Relaxed structures: Pd2GeSi

In Pd2GeSi, every Pd atom was replaced by Co, Ni or Pt. Each began in the structure of Pd2GeSi, and the atoms and the lattice relaxed within its symmetry.

Co2GeSi (Pmc21), held on the lattice of Pd2GeSi, relaxed in PBEsol (VASP):
{"group": "Pmc2_1", "cell": {"a": 3.517, "b": 6.147, "c": 5.621}, "sites": [["Co", "2a", 0, 0.0325, 0.4955], ["Co", "2b", 0.5, 0.4571, 0.5067], ["Ge", "2a", 0, 0.3296, 0.2044], ["Si", "2b", 0.5, 0.1689, 0.7934]]}
